Tetragonal LaCoGa5 from first principles

This crystal was derived from LuCoGa5 (P4/mmm) by replacing Lu by La.

Structure relaxed by r2SCAN in the program VASP. Relaxed separately: PBEsol (GPAW) and the machine-learned potential MACE-MPA-0.

Computing times, on virtual CPUs of a shared Intel Xeon server
Method | k-points | One run
r2SCAN (VASP) | 8×8×5 | not given
r2SCAN (GPAW) | 8×8×5 | 86 s on 8 CPUs
PBEsol (GPAW) | 8×8×5 | 2.1 min on 2 CPUs
LAK (VASP) | 8×8×5 | not given
MACE-MPA-0 | n/a | under 1 s on 1 CPU
One run is the wall time to compute the 7-atom cell from scratch, at fixed geometry with those k-points, plus any analysis of its bands, orbitals and charges, which differs between methods.

The properties listed below are for a state with no moment on Co. The density of states is a broadened average over interpolated bands, and can be 20% or more from the value at the Fermi level itself.

The crystal is tetragonal (P4/mmm). Its primitive cell in POSCAR format:
LaCoGa5
1.0
4.3022 0 0
0 4.3022 0
0 0 6.9876
Co Ga La
1 5 1
Direct
0 0 0.5
0 0.5 0.3193
0 0.5 0.6807
0.5 0 0.3193
0.5 0 0.6807
0.5 0.5 0
0 0 0

Formation energy (eV/atom): r2SCAN gives −0.405, PBEsol gives −0.468, MACE-MPA-0 gives −0.449
Volume per atom (Å³): r2SCAN gives 18.48, PBEsol gives 18.10, MACE-MPA-0 gives 18.91
Bulk modulus (GPa): MACE-MPA-0 gives 74
Density of states at E_F (states/eV per atom): r2SCAN gives 0.32, PBEsol gives 0.34

It has no band gap in r2SCAN, and the states at the Fermi level are mainly Co d and Ga p.

At 0 K, MACE-MPA-0 finds a vibration that is very soft or unstable.